Relaxed structures: Na2MnSnSe4

A uniaxial stress strained Na2MnSnSe4 along [001]. Positive strain is tensile. The atoms and the rest of the lattice relaxed, so that the only stress is the imposed one.

Na2MnSnSe4 (I-4), -2.4% uniaxial strain along [001], spin-polarized, relaxed in PBEsol (VASP):
{"group": "I-4", "cell": {"a": 6.881, "c": 9.412}, "sites": [["Mn", "2b", 0, 0, 0.5], ["Na", "2a", 0, 0, 0], ["Na", "2c", 0, 0.5, 0.25], ["Se", "8g", 0.2015, 0.2547, 0.6103], ["Sn", "2d", 0, 0.5, 0.75]]}

Na2MnSnSe4 (I-4), -1.2% uniaxial strain along [001], spin-polarized, relaxed in PBEsol (VASP):
{"group": "I-4", "cell": {"a": 6.856, "c": 9.527}, "sites": [["Mn", "2b", 0, 0, 0.5], ["Na", "2a", 0, 0, 0], ["Na", "2c", 0, 0.5, 0.25], ["Se", "8g", 0.2018, 0.2541, 0.6113], ["Sn", "2d", 0, 0.5, 0.75]]}

Na2MnSnSe4 (I-4), +1.2% uniaxial strain along [001], spin-polarized, relaxed in PBEsol (VASP):
{"group": "I-4", "cell": {"a": 6.806, "c": 9.759}, "sites": [["Mn", "2b", 0, 0, 0.5], ["Na", "2a", 0, 0, 0], ["Na", "2c", 0, 0.5, 0.25], ["Se", "8g", 0.202, 0.2534, 0.6127], ["Sn", "2d", 0, 0.5, 0.75]]}

Na2MnSnSe4 (I-4), +2.4% uniaxial strain along [001], spin-polarized, relaxed in PBEsol (VASP):
{"group": "I-4", "cell": {"a": 6.781, "c": 9.874}, "sites": [["Mn", "2b", 0, 0, 0.5], ["Na", "2a", 0, 0, 0], ["Na", "2c", 0, 0.5, 0.25], ["Se", "8g", 0.2021, 0.2531, 0.6134], ["Sn", "2d", 0, 0.5, 0.75]]}

Na2MnSnSe4 (I-4), +2.4% uniaxial strain along [001], other dimensions held, spin-polarized, relaxed in PBEsol (VASP):
{"group": "I-4", "cell": {"a": 6.831, "c": 9.874}, "sites": [["Mn", "2b", 0, 0, 0.5], ["Na", "2a", 0, 0, 0], ["Na", "2c", 0, 0.5, 0.25], ["Se", "8g", 0.2001, 0.2536, 0.6131], ["Sn", "2d", 0, 0.5, 0.75]]}
